Relaxed structures: Pb2Se3S

In Pb2Se3S, every Pb atom was replaced by Si, Ge or Sn. Each began in the structure of Pb2Se3S, and the atoms and the lattice relaxed within its symmetry.

Pb2Se3S (Fmm2), relaxed in PBEsol (our DFT code):
{"group": "Fmm2", "cell": {"a": 7.658, "b": 8.904, "c": 8.93}, "sites": [["Pb", "8b", 0.25, 0.25, 0.2538], ["S", "4a", 0, 0, 0.8685], ["Se", "4a", 0, 0, 0.1205], ["Se", "8c", 0, 0.1335, 0.5016]]}

Pb2Se3S (Fmm2), relaxed in HSE06 (our DFT code):
{"group": "Fmm2", "cell": {"a": 7.763, "b": 9.01, "c": 9.019}, "sites": [["Pb", "8b", 0.25, 0.25, 0.2531], ["S", "4a", 0, 0, 0.8721], ["Se", "4a", 0, 0, 0.1196], ["Se", "8c", 0, 0.1309, 0.501]]}

Pb2Se3S (Fmm2), relaxed in HISS (our DFT code):
{"group": "Fmm2", "cell": {"a": 7.721, "b": 8.992, "c": 8.996}, "sites": [["Pb", "8b", 0.25, 0.25, 0.2527], ["S", "4a", 0, 0, 0.8732], ["Se", "4a", 0, 0, 0.1191], ["Se", "8c", 0, 0.13, 0.5011]]}

Pb2Se3S (Fmm2), relaxed in vdW-DF-C09 (SIESTA):
{"group": "Fmm2", "cell": {"a": 7.73, "b": 9.007, "c": 9.024}, "sites": [["Pb", "8b", 0.25, 0.25, 0.2551], ["S", "4a", 0, 0, 0.8648], ["Se", "4a", 0, 0, 0.1216], ["Se", "8c", 0, 0.1359, 0.5017]]}

Si2Se3S (Fmm2), unstable to distortion according to a learned potential, relaxed in r2SCAN (our DFT code) (doubtful: it relaxed to a cell whose proportions differ from the given one's by over 8%):
{"group": "Fmm2", "cell": {"a": 6.464, "b": 8.499, "c": 9.96}, "sites": [["S", "4a", 0, 0, 0.84], ["Se", "4a", 0, 0, 0.0674], ["Se", "8c", 0, 0.1702, 0.4818], ["Si", "8b", 0.25, 0.25, 0.3145]]}

Si2Se3S (Fmm2), unstable to distortion according to a learned potential, relaxed in HSE06 (our DFT code):
{"group": "Fmm2", "cell": {"a": 6.528, "b": 8.239, "c": 9.455}, "sites": [["S", "4a", 0, 0, 0.8594], ["Se", "4a", 0, 0, 0.1005], ["Se", "8c", 0, 0.1456, 0.4766], ["Si", "8b", 0.25, 0.25, 0.2935]]}

Si2Se3S (Fmm2), unstable to distortion according to a learned potential, relaxed in HISS (our DFT code) (doubtful: it relaxed to a cell whose proportions differ from the given one's by over 8%):
{"group": "Fmm2", "cell": {"a": 6.505, "b": 8.236, "c": 9.637}, "sites": [["S", "4a", 0, 0, 0.8627], ["Se", "4a", 0, 0, 0.0956], ["Se", "8c", 0, 0.1442, 0.474], ["Si", "8b", 0.25, 0.25, 0.2969]]}

Ge2Se3S (Fmm2), unstable to distortion according to a learned potential, relaxed in r2SCAN (our DFT code):
{"group": "Fmm2", "cell": {"a": 7.036, "b": 8.655, "c": 8.969}, "sites": [["Ge", "8b", 0.25, 0.25, 0.2197], ["S", "4a", 0, 0, 0.8847], ["Se", "4a", 0, 0, 0.1333], ["Se", "8c", 0, 0.1371, 0.5213]]}

Ge2Se3S (Fmm2), unstable to distortion according to a learned potential, relaxed in HSE06 (our DFT code):
{"group": "Fmm2", "cell": {"a": 7.02, "b": 8.611, "c": 8.839}, "sites": [["Ge", "8b", 0.25, 0.25, 0.2245], ["S", "4a", 0, 0, 0.8802], ["Se", "4a", 0, 0, 0.1316], ["Se", "8c", 0, 0.137, 0.5196]]}

Ge2Se3S (Fmm2), unstable to distortion according to a learned potential, relaxed in HISS (our DFT code):
{"group": "Fmm2", "cell": {"a": 7.003, "b": 8.597, "c": 8.898}, "sites": [["Ge", "8b", 0.25, 0.25, 0.2214], ["S", "4a", 0, 0, 0.8832], ["Se", "4a", 0, 0, 0.1305], ["Se", "8c", 0, 0.1361, 0.5217]]}

Sn2Se3S (Fmm2), unstable to distortion according to a learned potential, relaxed in BEEF-vdW (VASP):
{"group": "Fmm2", "cell": {"a": 7.678, "b": 9.086, "c": 9.075}, "sites": [["S", "4a", 0, 0, 0.6301], ["Se", "4a", 0, 0, 0.3803], ["Se", "8c", 0, 0.1325, 0.0008], ["Sn", "8b", 0.25, 0.25, 0.244]]}

Sn2Se3S (Fmm2), unstable to distortion according to a learned potential, relaxed in r2SCAN (our DFT code):
{"group": "Fmm2", "cell": {"a": 7.51, "b": 8.966, "c": 8.947}, "sites": [["S", "4a", 0, 0, 0.6297], ["Se", "4a", 0, 0, 0.379], ["Se", "8c", 0, 0.1323, 0.9992], ["Sn", "8b", 0.25, 0.25, 0.2465]]}

Sn2Se3S (Fmm2), unstable to distortion according to a learned potential, relaxed in HSE06 (our DFT code):
{"group": "Fmm2", "cell": {"a": 7.522, "b": 8.922, "c": 8.92}, "sites": [["S", "4a", 0, 0, 0.629], ["Se", "4a", 0, 0, 0.3788], ["Se", "8c", 0, 0.1323, 0.9983], ["Sn", "8b", 0.25, 0.25, 0.2478]]}

Sn2Se3S (Fmm2), unstable to distortion according to a learned potential, relaxed in HISS (our DFT code):
{"group": "Fmm2", "cell": {"a": 7.518, "b": 8.911, "c": 8.896}, "sites": [["S", "4a", 0, 0, 0.6273], ["Se", "4a", 0, 0, 0.3789], ["Se", "8c", 0, 0.1312, 0.9974], ["Sn", "8b", 0.25, 0.25, 0.2495]]}

Sn2Se3S (Fmm2), unstable to distortion according to a learned potential, relaxed in vdW-DF-C09 (SIESTA):
{"group": "Fmm2", "cell": {"a": 7.506, "b": 8.942, "c": 8.957}, "sites": [["S", "4a", 0, 0, 0.8626], ["Se", "4a", 0, 0, 0.1221], ["Se", "8c", 0, 0.1374, 0.5013], ["Sn", "8b", 0.25, 0.25, 0.2564]]}

Sn2Se3S (Fmm2), held on the lattice of Pb2Se3S, relaxed in PBEsol (our DFT code):
{"group": "Fmm2", "cell": {"a": 7.656, "b": 8.907, "c": 8.933}, "sites": [["S", "4a", 0, 0, 0.868], ["Se", "4a", 0, 0, 0.1214], ["Se", "8c", 0, 0.1346, 0.5004], ["Sn", "8b", 0.25, 0.25, 0.255]]}

Sn2Se3S (Fmm2), held on the lattice of Pb2Se3S, relaxed in r2SCAN (our DFT code):
{"group": "Fmm2", "cell": {"a": 7.742, "b": 9.05, "c": 9.054}, "sites": [["S", "4a", 0, 0, 0.8683], ["Se", "4a", 0, 0, 0.117], ["Se", "8c", 0, 0.1316, 0.4922], ["Sn", "8b", 0.25, 0.25, 0.2651]]}

Sn2Se3S (Fmm2), held on the lattice of Pb2Se3S, relaxed in HSE06 (our DFT code):
{"group": "Fmm2", "cell": {"a": 7.759, "b": 9.012, "c": 9.021}, "sites": [["S", "4a", 0, 0, 0.8713], ["Se", "4a", 0, 0, 0.1196], ["Se", "8c", 0, 0.1315, 0.4978], ["Sn", "8b", 0.25, 0.25, 0.2567]]}

Sn2Se3S (Fmm2), held on the lattice of Pb2Se3S, relaxed in HISS (our DFT code):
{"group": "Fmm2", "cell": {"a": 7.718, "b": 8.993, "c": 8.998}, "sites": [["S", "4a", 0, 0, 0.8719], ["Se", "4a", 0, 0, 0.1186], ["Se", "8c", 0, 0.1304, 0.497], ["Sn", "8b", 0.25, 0.25, 0.2577]]}
